Computed properties of Ti4Cu9Ag3 (Pm-3m)

This crystal was modelled from TiCu3 (I4/mmm) by replacing 25% of the Cu by Ag in an ordered pattern.

How was it computed?
We optimised the atoms and lattice with plane-wave r2SCAN in VASP, keeping the symmetry. For comparison we relaxed it with PBEsol (Quantum ESPRESSO) and the machine-learned potential MACE-MPA-0.

Computing times, on virtual CPUs of a shared AMD EPYC server
Method | k-points | One run
r2SCAN (VASP) | 6×6×6 | not given
PBEsol (Quantum ESPRESSO) | 6×6×6 | 6.3 min on 8 CPUs
MACE-MPA-0 | n/a | under 1 s on 1 CPU
One run is the wall time to compute the 16-atom cell from scratch, at fixed geometry with those k-points, plus any analysis of its bands, orbitals and charges, which differs between methods.

A machine-learned potential finds that this structure, once disturbed, distorts and gains at least 9 meV per atom. The density of states is a broadened average over interpolated bands, and can be 20% or more from the value at the Fermi level itself.

What does the calculation predict?
Formation energy (eV/atom): r2SCAN gives 0.004, PBEsol gives −0.035, MACE-MPA-0 gives −0.015
Volume per atom (Å³): r2SCAN gives 13.68, PBEsol gives 13.37, MACE-MPA-0 gives 14.19
Bulk modulus (GPa): MACE-MPA-0 gives 129
Density of states within 0.4 eV of E_F (states/eV per atom): r2SCAN gives 0.68, PBEsol gives 0.69

It has no band gap in r2SCAN, and the states at the Fermi level are mainly Ti d and Cu d.

What is known of its stability?
At 0 K, MACE-MPA-0 finds it unstable, with imaginary vibration at the zone centre (down to 39i cm⁻¹).

Where are the atoms?
data_Ti4Cu9Ag3
_symmetry_space_group_name_H-M 'Pm-3m'
_symmetry_Int_Tables_number 221
_cell_length_a 6.027
_cell_length_b 6.027
_cell_length_c 6.027
_cell_angle_alpha 90
_cell_angle_beta 90
_cell_angle_gamma 90
loop_
_atom_site_label
_atom_site_fract_x
_atom_site_fract_y
_atom_site_fract_z
Ti1 0 0 0.5
Ti2 0.5 0.5 0.5
Ag1 0 0.5 0.5
Cu1 0 0 0
Cu2 0.2417 0.2417 0.2417